BiSb7S12 (Pm)

BiSb7S12 was modelled from Sb2S3 (Pnma) by replacing 12.5% of the Sb by Bi in an ordered pattern.

We optimised the atoms and lattice with plane-wave HSE06+D3 in VASP, keeping the symmetry. For comparison we relaxed it with r2SCAN+D3(BJ) (VASP).

Computing times, on virtual CPUs of a shared Intel Xeon server
Method | k-points | One run
HSE06+D3 (VASP) | 1×3×1 | 6.2 min on 2 CPUs
r2SCAN+D3(BJ) (VASP) | 2×6×2 | 3.5 min on 4 CPUs
MS1 (VASP) | 2×6×2 | 6.7 min on 2 CPUs
TPSS (VASP) | 2×6×2 | 12 min on 1 CPU
M06-2X (VASP) | 1×3×1 | 5.9 min on 2 CPUs
One run is the wall time to compute the 20-atom cell from scratch, at fixed geometry with those k-points, plus any analysis of its bands, orbitals and charges, which differs between methods. Semilocal runs correct the energies, forces and stresses of HSE06+D3 (VASP) for a coarse k-mesh, and a single run's time leaves them out.

Spin-orbit coupling is left out of the properties listed below, though the crystal holds Bi and Sb. The formation energy's elemental references include the S8 molecule. HSE06+D3 (VASP): In tests on layered crystals, this functional mostly had a layer's own lattice within 1%, but put the layers 2 to 3% too far apart. The HSE06+D3 k-mesh is coarse, which can put its gap about 0.1 eV off.

The crystal is monoclinic (Pm). Its primitive cell in extended XYZ format, in Å:
20
Lattice="11.5168 0 0.0355 0 3.8353 0 0.035 0 11.1703" pbc="T T T"
S 0.562 0.959 6.987
S 10.975 2.877 4.276
S 5.209 2.877 1.391
S 6.349 0.959 9.824
S 2.361 0.959 3.502
S 9.187 2.877 7.759
S 3.461 2.877 9.088
S 8.117 0.959 2.106
S 4.372 0.959 6.295
S 7.227 2.877 4.915
S 1.431 2.877 0.608
S 10.107 0.959 10.502
Bi 0.246 0.959 1.904
Sb 11.218 2.877 9.247
Sb 5.436 2.877 7.556
Sb 6.15 0.959 3.668
Sb 4.107 0.959 10.821
Sb 7.435 2.877 0.376
Sb 1.725 2.877 5.181
Sb 9.842 0.959 6.053

Property | HSE06+D3 | r2SCAN+D3(BJ)
Band gap (eV) | 1.85 | 1.44
Formation energy (eV/atom) | n/a | −0.390
Volume per atom (Å³) | 24.67 | 24.52

M06-2X typically makes a semiconductor's gap 2.3 eV too wide. The hybrid M06-2X in the program VASP disagrees on the band gap, giving 4.01 eV. The machine-learned potential PET-OMAD-S+D3(BJ) disagrees on the volume per atom, giving 21.92 Å³.

A sample of this composition has been made, with a cell that fits Pnma (Kun et al., 2019).

At 0 K, the machine-learned potential PET-OMAD-S+D3(BJ) finds no imaginary vibration in a supercell of 80 atoms.